Zn4AlIn3N4O4 (P1)

This crystal was modelled from ZnAlNO (Pca21) by replacing 75% of the Al by In in an ordered pattern.

How was it computed?
r2SCAN: meta-GGA DFT (VASP), gave the structure
HSE06: hybrid DFT (VASP), at the r2SCAN geometry
PBEsol: plane-wave DFT (VASP), relaxed for itself

Computing times, on virtual CPUs of a shared Intel Xeon server
Method | k-points | One run
r2SCAN (VASP) | 5×4×5 | 4.1 min on 16 CPUs
PBEsol (VASP) | 5×4×5 | 3.3 min on 4 CPUs
HSE06 (VASP) | 3×2×3 | 8.3 min on 16 CPUs
N12-SX (VASP) | 3×2×3 | 8 min on 16 CPUs
One run is the wall time to compute the 16-atom cell from scratch, at fixed geometry with those k-points, plus any analysis of its bands, orbitals and charges, which differs between methods.

Optical values are for the mean permittivity over polarisations, from direct transitions, broadened by 0.1 eV or more, and lack excitons, local fields and phonons. They have a k-mesh of their own (8×6×8), which can leave them a few per cent off. The onset of absorption is not the band gap. In tests on known crystals, it was typically 23% too low in PBEsol and 8% too low in r2SCAN.

Where are the atoms?
The crystal is triclinic (P1). Its primitive cell in extended XYZ format, in Å:
16
Lattice="5.7919 -0.0154 -0.0092 -0.0177 6.6719 -0.0067 -0.0086 -0.0054 5.3997" pbc="T T T"
N 0.418 4.231 2.127
N 5.133 2.384 4.83
N 2.539 4.085 4.847
N 3.3 2.399 1.866
O 0.547 0.74 2.047
O 5.273 5.914 4.739
O 2.451 0.942 4.788
O 3.407 5.933 2.043
In 0.464 4.148 0.001
In 5.239 2.421 2.7
In 2.445 4.149 2.703
Al 3.354 2.45 0.01
Zn 0.474 0.884 0.022
Zn 5.299 5.828 2.71
Zn 2.429 0.862 2.71
Zn 3.362 5.843 0.002

What is known of its stability?
At 0 K, the machine-learned potential MACE-MPA-0 finds no imaginary vibration in a supercell of 32 atoms. Its r2SCAN energy of mixing from ZnAlNO and ZnInNO in the Pca21 structure is +15 meV/atom.

What does the calculation predict?
Property | r2SCAN | HSE06 | PBEsol
Band gap (eV) | 1.02 | 1.88 | 0.59
Formation energy (eV/atom) | −1.064 | n/a | −0.926
Volume per atom (Å³) | 13.04 | n/a | 12.98
Onset of strong absorption (10 per μm), in eV | 2.66 | n/a | 2.29

In r2SCAN the gap is direct; the valence edge is mainly N p and O p; the conduction edge is mainly N s, Zn s and In s.